Relaxed structures: RbSbS2

The amount of Pb in RbSbS2 was varied, by putting it in place of one Sb atom (site 2 of 2) in cells of 32 and 16 atoms. In each cell the atoms and the lattice relaxed.

RbSbS2 (P-1), relaxed in r2SCAN+rVV10:
{"group": "P-1", "cell": {"a": 6.486, "b": 6.495, "c": 12.01, "alpha": 90.07, "beta": 101.06, "gamma": 90.07}, "sites": [["Rb", "2i", 0.0295, 0.735, 0.887], ["Rb", "2i", 0.4698, 0.7353, 0.6125], ["S", "2i", 0.0305, 0.1592, 0.3851], ["S", "2i", 0.0817, 0.2286, 0.8475], ["S", "2i", 0.4187, 0.2289, 0.653], ["S", "2i", 0.4698, 0.1589, 0.1151], ["Sb", "2i", 0.0354, 0.2085, 0.6188], ["Sb", "2i", 0.465, 0.2087, 0.8816]]}

Pb substituting for Sb (site 2 of 2) in RbSbS2 (P-1), 12.5% Pb, spin-polarized, relaxed in r2SCAN:
32
Lattice="5.7958 7.3918 1.0346 7.2756 -5.6288 -0.5464 -4.2269 0.6953 -12.0746" pbc="T T T"
Rb 3.537 -4.54 -12.067
Sb 6.002 -1.072 -11.757
S 2.704 5.21 -11.352
Rb 2.72 1.906 -11.289
S -0.583 2.239 -11.295
S 5.926 2.967 -11.236
Sb 5.065 5.16 -10.952
S 5.631 -1.57 -8.915
Rb 2.292 -1.482 -8.928
Sb -0.976 1.728 -8.52
S 4.906 5.05 -8.42
Pb 5.473 2.349 -8.326
Rb 1.516 5.079 -8.174
S 1.447 1.793 -8.106
S 8.061 2.623 -7.808
S -1.152 1.22 -5.852
S 2.082 -2.609 -5.792
Rb 5.229 -1.347 -5.604
S 5.356 2.046 -5.491
Sb 1.214 1.605 -5.383
Sb 7.747 2.375 -5.27
S 1.323 4.005 -5.034
Rb 4.495 5.174 -4.981
Sb 8.072 -1.74 -2.804
S 0.697 1.493 -2.606
S 3.802 -2.172 -2.524
Rb 4.072 1.229 -2.497
Rb 10.563 2.129 -2.405
S 7.261 2.287 -2.268
Sb 7.256 4.658 -2.093
S 3.162 4.306 -1.794
S 7.823 -1.944 -0.081

Pb substituting for Sb (site 2 of 2) in RbSbS2 (P-1), 12.5% Pb, spin-polarized, relaxed in PBEsol:
32
Lattice="5.69 7.2252 1.0134 7.2104 -5.5612 -0.4907 -4.2204 0.7577 -11.9886" pbc="T T T"
Rb 3.457 -4.419 -11.961
S 3.489 -1.183 -12.016
Sb 5.885 -0.975 -11.592
S 2.607 5.142 -11.256
Rb 2.616 1.911 -11.212
S -0.629 2.258 -11.203
S 5.796 2.849 -11.141
Sb 4.981 5.076 -10.856
S 5.534 -1.464 -8.821
Rb 2.238 -1.434 -8.813
Sb -1.029 1.741 -8.491
S 4.794 4.945 -8.331
Pb 5.397 2.269 -8.25
S 1.39 1.79 -8.065
Rb 1.475 5.013 -8.102
S 7.969 2.567 -7.734
S -1.212 1.215 -5.828
S 2.044 -2.505 -5.702
Rb 5.156 -1.336 -5.542
Sb 1.155 1.595 -5.354
S 5.228 1.977 -5.434
Sb 7.621 2.306 -5.177
S 1.261 4.003 -4.989
Rb 4.413 5.06 -4.949
Sb 7.98 -1.703 -2.737
S 0.66 1.456 -2.609
S 3.784 -2.131 -2.489
Rb 3.977 1.213 -2.46
Rb 10.402 2.065 -2.359
S 7.139 2.175 -2.272
Sb 7.126 4.558 -2.036
S 3.138 4.253 -1.778

Pb substituting for Sb (site 2 of 2) in RbSbS2 (P-1), 12.5% Pb, spin-polarized, relaxed in HSE06:
32
Lattice="5.7837 7.3814 1.0204 7.4395 -5.7714 -0.4671 -4.362 0.8344 -12.103" pbc="T T T"
Rb 3.513 -4.562 -12.081
S 3.643 -1.268 -12.094
Sb 6.039 -1.125 -11.707
Rb 2.596 1.935 -11.349
S -0.742 2.328 -11.318
S 2.635 5.252 -11.329
S 5.827 2.989 -11.23
Sb 4.981 5.178 -10.955
S 5.721 -1.61 -8.866
Rb 2.344 -1.443 -8.857
Sb -1.065 1.84 -8.543
S 4.92 5.13 -8.439
Pb 5.448 2.427 -8.317
S 1.347 1.904 -8.138
Rb 1.463 5.202 -8.137
S 8.03 2.653 -7.804
S -1.213 1.31 -5.875
S 2.103 -2.619 -5.73
Rb 5.323 -1.396 -5.564
S 5.364 2.051 -5.476
Sb 1.144 1.696 -5.434
Sb 7.746 2.378 -5.284
S 1.261 4.074 -5.017
Rb 4.495 5.179 -4.957
Sb 8.232 -1.898 -2.704
S 0.69 1.501 -2.645
S 3.869 -2.255 -2.455
Rb 4.072 1.205 -2.49
Rb 10.64 2.031 -2.357
S 7.332 2.211 -2.27
Sb 7.326 4.568 -2.06
S 3.15 4.279 -1.782

Pb substituting for Sb (site 2 of 2) in RbSbS2 (P-1), 25% Pb, relaxed in r2SCAN:
16
Lattice="0.8218 -6.3942 -0.6833 -6.6059 -0.7854 -0.2831 2.2248 1.7121 -11.919" pbc="T T T"
Rb -3.147 -5.103 -12.405
S -3.031 -1.844 -12.436
S 0.105 -4.047 -12.174
Sb -0.675 -1.78 -11.862
Pb -0.345 -4.758 -9.38
S -1.01 -2.078 -9.344
Rb -4.351 -2.097 -9.246
S 2.258 -4.574 -8.805
Sb -4.705 -5.582 -6.543
S -0.453 -5.239 -6.53
S -4.612 -3.184 -6.051
Rb -1.386 -2.168 -5.948
S -5.081 -5.763 -3.625
Rb -1.715 -5.978 -3.516
Sb -4.931 -3.377 -3.307
S -2.62 -2.911 -2.874

Pb substituting for Sb (site 2 of 2) in RbSbS2 (P-1), 25% Pb, relaxed in PBEsol:
16
Lattice="0.7933 -6.2346 -0.6756 -6.5347 -0.7857 -0.284 2.1988 1.6792 -11.8151" pbc="T T T"
Rb -3.129 -4.959 -12.281
S -3.03 -1.778 -12.348
S 0.099 -3.978 -12.072
Sb -0.662 -1.688 -11.792
Pb -0.338 -4.663 -9.305
S -1.015 -1.987 -9.259
Rb -4.307 -2.075 -9.177
S -4.289 -5.261 -9.002
Sb -4.678 -5.487 -6.451
S -0.494 -5.141 -6.473
S -4.581 -3.075 -5.987
Rb -1.394 -2.14 -5.916
S -5.055 -5.677 -3.617
Rb -1.717 -5.834 -3.477
Sb -4.907 -3.277 -3.273
S -2.585 -2.843 -2.833

Pb substituting for Sb (site 2 of 2) in RbSbS2 (P-1), 25% Pb, relaxed in HSE06:
16
Lattice="0.8667 -6.4854 -0.6331 -6.647 -0.7486 -0.3268 2.1394 1.8034 -11.9189" pbc="T T T"
Rb -3.327 -5.136 -12.47
S -3.246 -1.861 -12.348
S -0.071 -4.078 -12.221
Sb -0.906 -1.864 -11.964
S -0.903 -1.913 -9.454
Pb -0.341 -4.666 -9.336
S -4.393 -5.22 -9.126
Rb -4.313 -1.947 -9.128
Sb -4.677 -5.586 -6.603
S -0.403 -5.213 -6.509
S -4.581 -3.206 -5.998
Rb -1.331 -2.13 -5.879
S -5.073 -5.807 -3.603
Rb -1.734 -5.98 -3.548
Sb -5.051 -3.449 -3.348
S -2.737 -2.923 -2.73
